Relaxed structures: Ba2AlTaO6

Hydrostatic pressure was applied to Ba2AlTaO6. The atoms and the lattice relaxed at each pressure.

Ba2AlTaO6 (Fm-3m), relaxed in rSCAN (VASP):
{"group": "Fm-3m", "cell": {"a": 7.964}, "sites": [["Al", "4a", 0, 0, 0], ["Ba", "8c", 0.25, 0.25, 0.25], ["O", "24e", 0, 0, 0.2475], ["Ta", "4b", 0, 0, 0.5]]}

Ba2AlTaO6 (Fm-3m), relaxed in vdW-DF-cx (SIESTA):
{"group": "Fm-3m", "cell": {"a": 7.974}, "sites": [["Al", "4a", 0, 0, 0], ["Ba", "8c", 0.25, 0.25, 0.25], ["O", "24e", 0, 0, 0.2481], ["Ta", "4b", 0, 0, 0.5]]}

Ba2AlTaO6 (Fm-3m), at 5 GPa, relaxed in r2SCAN (VASP):
{"group": "Fm-3m", "cell": {"a": 7.905}, "sites": [["Al", "4a", 0, 0, 0], ["Ba", "8c", 0.25, 0.25, 0.25], ["O", "24e", 0, 0, 0.2468], ["Ta", "4b", 0, 0, 0.5]]}

Ba2AlTaO6 (Fm-3m), at 5 GPa, relaxed in PBEsol (VASP):
{"group": "Fm-3m", "cell": {"a": 7.87}, "sites": [["Al", "4a", 0, 0, 0], ["Ba", "8c", 0.25, 0.25, 0.25], ["O", "24e", 0, 0, 0.2467], ["Ta", "4b", 0, 0, 0.5]]}

Ba2AlTaO6 (Fm-3m), at 5 GPa, relaxed in LDA (Quantum ESPRESSO):
{"group": "Fm-3m", "cell": {"a": 7.826}, "sites": [["Al", "4a", 0, 0, 0], ["Ba", "8c", 0.25, 0.25, 0.25], ["O", "24e", 0, 0, 0.2466], ["Ta", "4b", 0, 0, 0.5]]}

Ba2AlTaO6 (Fm-3m), at 5 GPa, relaxed in rSCAN (VASP):
{"group": "Fm-3m", "cell": {"a": 7.895}, "sites": [["Al", "4a", 0, 0, 0], ["Ba", "8c", 0.25, 0.25, 0.25], ["O", "24e", 0, 0, 0.2467], ["Ta", "4b", 0, 0, 0.5]]}

Ba2AlTaO6 (Fm-3m), at 5 GPa, relaxed in vdW-DF-cx (SIESTA):
{"group": "Fm-3m", "cell": {"a": 7.904}, "sites": [["Al", "4a", 0, 0, 0], ["Ba", "8c", 0.25, 0.25, 0.25], ["O", "24e", 0, 0, 0.2474], ["Ta", "4b", 0, 0, 0.5]]}

Ba2AlTaO6 (Fm-3m), at 10 GPa, relaxed in r2SCAN (VASP):
{"group": "Fm-3m", "cell": {"a": 7.843}, "sites": [["Al", "4a", 0, 0, 0], ["Ba", "8c", 0.25, 0.25, 0.25], ["O", "24e", 0, 0, 0.2462], ["Ta", "4b", 0, 0, 0.5]]}

Ba2AlTaO6 (Fm-3m), at 10 GPa, relaxed in PBEsol (VASP):
{"group": "Fm-3m", "cell": {"a": 7.808}, "sites": [["Al", "4a", 0, 0, 0], ["Ba", "8c", 0.25, 0.25, 0.25], ["O", "24e", 0, 0, 0.246], ["Ta", "4b", 0, 0, 0.5]]}

Ba2AlTaO6 (Fm-3m), at 10 GPa, relaxed in LDA (Quantum ESPRESSO):
{"group": "Fm-3m", "cell": {"a": 7.768}, "sites": [["Al", "4a", 0, 0, 0], ["Ba", "8c", 0.25, 0.25, 0.25], ["O", "24e", 0, 0, 0.246], ["Ta", "4b", 0, 0, 0.5]]}

Ba2AlTaO6 (Fm-3m), at 10 GPa, relaxed in rSCAN (VASP):
{"group": "Fm-3m", "cell": {"a": 7.834}, "sites": [["Al", "4a", 0, 0, 0], ["Ba", "8c", 0.25, 0.25, 0.25], ["O", "24e", 0, 0, 0.2461], ["Ta", "4b", 0, 0, 0.5]]}

Ba2AlTaO6 (Fm-3m), at 10 GPa, relaxed in vdW-DF-cx (SIESTA):
{"group": "Fm-3m", "cell": {"a": 7.841}, "sites": [["Al", "4a", 0, 0, 0], ["Ba", "8c", 0.25, 0.25, 0.25], ["O", "24e", 0, 0, 0.2467], ["Ta", "4b", 0, 0, 0.5]]}

Ba2AlTaO6 (Fm-3m), at 15 GPa, relaxed in r2SCAN (VASP):
{"group": "Fm-3m", "cell": {"a": 7.788}, "sites": [["Al", "4a", 0, 0, 0], ["Ba", "8c", 0.25, 0.25, 0.25], ["O", "24e", 0, 0, 0.2456], ["Ta", "4b", 0, 0, 0.5]]}

Ba2AlTaO6 (Fm-3m), at 15 GPa, relaxed in PBEsol (VASP):
{"group": "Fm-3m", "cell": {"a": 7.752}, "sites": [["Al", "4a", 0, 0, 0], ["Ba", "8c", 0.25, 0.25, 0.25], ["O", "24e", 0, 0, 0.2455], ["Ta", "4b", 0, 0, 0.5]]}

Ba2AlTaO6 (Fm-3m), at 15 GPa, relaxed in LDA (Quantum ESPRESSO):
{"group": "Fm-3m", "cell": {"a": 7.715}, "sites": [["Al", "4a", 0, 0, 0], ["Ba", "8c", 0.25, 0.25, 0.25], ["O", "24e", 0, 0, 0.2454], ["Ta", "4b", 0, 0, 0.5]]}

Ba2AlTaO6 (Fm-3m), at 15 GPa, relaxed in rSCAN (VASP):
{"group": "Fm-3m", "cell": {"a": 7.778}, "sites": [["Al", "4a", 0, 0, 0], ["Ba", "8c", 0.25, 0.25, 0.25], ["O", "24e", 0, 0, 0.2456], ["Ta", "4b", 0, 0, 0.5]]}

Ba2AlTaO6 (Fm-3m), at 15 GPa, relaxed in vdW-DF-cx (SIESTA):
{"group": "Fm-3m", "cell": {"a": 7.783}, "sites": [["Al", "4a", 0, 0, 0], ["Ba", "8c", 0.25, 0.25, 0.25], ["O", "24e", 0, 0, 0.2461], ["Ta", "4b", 0, 0, 0.5]]}
